Crystal record: Hg4Sn2S3Te3 (P3m1)

Hg4Sn2S3Te3 was built from Pb4Sn2S3Te3 (P3m1; itself made from PbTe by substitution) by replacing Pb by Ge, then replacing Ge by Hg.

Structure relaxed by r2SCAN in the program VASP. Relaxed separately: PBEsol (VASP) and the machine-learned potential PET-MAD-S 1.6.

Computing times, on virtual CPUs of a shared Intel Xeon server
Method | k-points | One run
r2SCAN (VASP) | 9×9×2 | not given
r2SCAN (GPAW) | 9×9×2 | 4.2 min on 8 CPUs
PBEsol (VASP) | 9×9×2 | not given
mTASK (VASP) | 9×9×2 | not given
HSE06 (VASP) | 5×5×1 | not given
PET-MAD-S 1.6 | n/a | under 1 s on 1 CPU
One run is the wall time to compute the 12-atom cell from scratch, at fixed geometry with those k-points, plus any analysis of its bands, orbitals and charges, which differs between methods.

A machine-learned potential finds that this structure, once disturbed, distorts and gains at least 95 meV per atom. The formation energy's elemental references include the S8 molecule. The density of states is a broadened average over interpolated bands, and can be 20% or more from the value at the Fermi level itself.

The crystal is trigonal (P3m1). Its primitive cell in extended XYZ format, in Å:
12
Lattice="4.171 0 0 -2.0855 3.6122 0 0 0 20.3478" pbc="T T T"
S 0 0 20.214
S 0 2.408 13.474
S 0 0 10.386
Sn 0 2.408 18.66
Sn 0 0 5.186
Te 2.086 1.204 16.832
Te 2.086 1.204 7.005
Te 0 2.408 3.316
Hg 0 0 14.826
Hg 2.086 1.204 11.922
Hg 0 2.408 9.022
Hg 2.086 1.204 1.415

Method | Formation energy (eV/atom) | Volume per atom (Å³) | Density of states within 0.4 eV of E_F (states/eV per atom)
r2SCAN | −0.120 | 25.55 | 0.27
PBEsol | −0.138 | 24.59 | 0.29
PET-MAD-S 1.6 | −0.138 | 25.70 | n/a

It has no band gap in r2SCAN.

At 0 K, PET-MAD-S 1.6 finds it unstable, with imaginary vibration at the zone centre (down to 89i cm⁻¹).